Relaxed structures: Mg2InN

In Mg2InN, every In atom was replaced by Sc or Ga. Each began in the structure of Mg2InN, and the atoms and the lattice relaxed within its symmetry.

Mg2InN (R-3m), relaxed in r2SCAN (our DFT code):
{"group": "R-3m", "cell": {"a": 3.213, "c": 22.759}, "sites": [["In", "3a", 0, 0, 0], ["Mg", "6c", 0, 0, 0.2117], ["N", "3b", 0, 0, 0.5]]}

Mg2InN (R-3m), relaxed in PBEsol (our DFT code):
{"group": "R-3m", "cell": {"a": 3.209, "c": 22.615}, "sites": [["In", "3a", 0, 0, 0], ["Mg", "6c", 0, 0, 0.2122], ["N", "3b", 0, 0, 0.5]]}

Mg2InN (R-3m), relaxed in BEEF-vdW (VASP):
{"group": "R-3m", "cell": {"a": 3.259, "c": 22.893}, "sites": [["In", "3a", 0, 0, 0], ["Mg", "6c", 0, 0, 0.2118], ["N", "3b", 0, 0, 0.5]]}

Mg2InN (R-3m), relaxed in r2SCAN+SOC (our DFT code):
{"group": "R-3m", "cell": {"a": 3.212, "c": 22.748}, "sites": [["In", "3a", 0, 0, 0], ["Mg", "6c", 0, 0, 0.2117], ["N", "3b", 0, 0, 0.5]]}

Mg2InN (R-3m), relaxed in HSE06 (our DFT code):
{"group": "R-3m", "cell": {"a": 3.213, "c": 22.945}, "sites": [["In", "3a", 0, 0, 0], ["Mg", "6c", 0, 0, 0.2112], ["N", "3b", 0, 0, 0.5]]}

Mg2InN (R-3m), relaxed in LDA (SIESTA):
{"group": "R-3m", "cell": {"a": 3.192, "c": 22.325}, "sites": [["In", "3a", 0, 0, 0], ["Mg", "6c", 0, 0, 0.2129], ["N", "3b", 0, 0, 0.5]]}

Mg2ScN (R-3m), relaxed in PBEsol (our DFT code):
{"group": "R-3m", "cell": {"a": 3.195, "c": 23.478}, "sites": [["Mg", "6c", 0, 0, 0.2113], ["N", "3b", 0, 0, 0.5], ["Sc", "3a", 0, 0, 0]]}

Mg2ScN (R-3m), relaxed in BEEF-vdW (VASP):
{"group": "R-3m", "cell": {"a": 3.231, "c": 23.526}, "sites": [["Mg", "6c", 0, 0, 0.2115], ["N", "3b", 0, 0, 0.5], ["Sc", "3a", 0, 0, 0]]}

Mg2ScN (R-3m), relaxed in r2SCAN+SOC (our DFT code):
{"group": "R-3m", "cell": {"a": 3.206, "c": 23.694}, "sites": [["Mg", "6c", 0, 0, 0.2106], ["N", "3b", 0, 0, 0.5], ["Sc", "3a", 0, 0, 0]]}

Mg2ScN (R-3m), relaxed in HSE06 (our DFT code):
{"group": "R-3m", "cell": {"a": 3.221, "c": 23.583}, "sites": [["Mg", "6c", 0, 0, 0.2104], ["N", "3b", 0, 0, 0.5], ["Sc", "3a", 0, 0, 0]]}

Mg2ScN (R-3m), relaxed in LDA (SIESTA):
{"group": "R-3m", "cell": {"a": 3.171, "c": 23.16}, "sites": [["Mg", "6c", 0, 0, 0.212], ["N", "3b", 0, 0, 0.5], ["Sc", "3a", 0, 0, 0]]}

Mg2GaN (R-3m), relaxed in PBEsol (our DFT code):
{"group": "R-3m", "cell": {"a": 3.15, "c": 21.541}, "sites": [["Ga", "3a", 0, 0, 0], ["Mg", "6c", 0, 0, 0.2151], ["N", "3b", 0, 0, 0.5]]}

Mg2GaN (R-3m), relaxed in BEEF-vdW (VASP):
{"group": "R-3m", "cell": {"a": 3.198, "c": 21.753}, "sites": [["Ga", "3a", 0, 0, 0], ["Mg", "6c", 0, 0, 0.2148], ["N", "3b", 0, 0, 0.5]]}

Mg2GaN (R-3m), relaxed in r2SCAN+SOC (our DFT code):
{"group": "R-3m", "cell": {"a": 3.149, "c": 21.664}, "sites": [["Ga", "3a", 0, 0, 0], ["Mg", "6c", 0, 0, 0.2146], ["N", "3b", 0, 0, 0.5]]}

Mg2GaN (R-3m), relaxed in HSE06 (our DFT code):
{"group": "R-3m", "cell": {"a": 3.147, "c": 22.061}, "sites": [["Ga", "3a", 0, 0, 0], ["Mg", "6c", 0, 0, 0.2136], ["N", "3b", 0, 0, 0.5]]}

Mg2GaN (R-3m), relaxed in LDA (SIESTA):
{"group": "R-3m", "cell": {"a": 3.139, "c": 21.324}, "sites": [["Ga", "3a", 0, 0, 0], ["Mg", "6c", 0, 0, 0.2156], ["N", "3b", 0, 0, 0.5]]}

Mg2ScN (R-3m), held on the lattice of Mg2InN, relaxed in r2SCAN (our DFT code):
{"group": "R-3m", "cell": {"a": 3.213, "c": 22.759}, "sites": [["Mg", "6c", 0, 0, 0.2118], ["N", "3b", 0, 0, 0.5], ["Sc", "3a", 0, 0, 0]]}

Mg2ScN (R-3m), held on the lattice of Mg2InN, relaxed in PBEsol (our DFT code):
{"group": "R-3m", "cell": {"a": 3.209, "c": 22.615}, "sites": [["Mg", "6c", 0, 0, 0.2124], ["N", "3b", 0, 0, 0.5], ["Sc", "3a", 0, 0, 0]]}

Mg2ScN (R-3m), held on the lattice of Mg2InN, relaxed in BEEF-vdW (VASP):
{"group": "R-3m", "cell": {"a": 3.259, "c": 22.893}, "sites": [["Mg", "6c", 0, 0, 0.2122], ["N", "3b", 0, 0, 0.5], ["Sc", "3a", 0, 0, 0]]}

Mg2ScN (R-3m), held on the lattice of Mg2InN, relaxed in r2SCAN+SOC (our DFT code):
{"group": "R-3m", "cell": {"a": 3.212, "c": 22.748}, "sites": [["Mg", "6c", 0, 0, 0.2118], ["N", "3b", 0, 0, 0.5], ["Sc", "3a", 0, 0, 0]]}

Mg2ScN (R-3m), held on the lattice of Mg2InN, relaxed in HSE06 (our DFT code):
{"group": "R-3m", "cell": {"a": 3.213, "c": 22.947}, "sites": [["Mg", "6c", 0, 0, 0.2113], ["N", "3b", 0, 0, 0.5], ["Sc", "3a", 0, 0, 0]]}

Mg2ScN (R-3m), held on the lattice of Mg2InN, relaxed in LDA (SIESTA):
{"group": "R-3m", "cell": {"a": 3.192, "c": 22.325}, "sites": [["Mg", "6c", 0, 0, 0.2131], ["N", "3b", 0, 0, 0.5], ["Sc", "3a", 0, 0, 0]]}
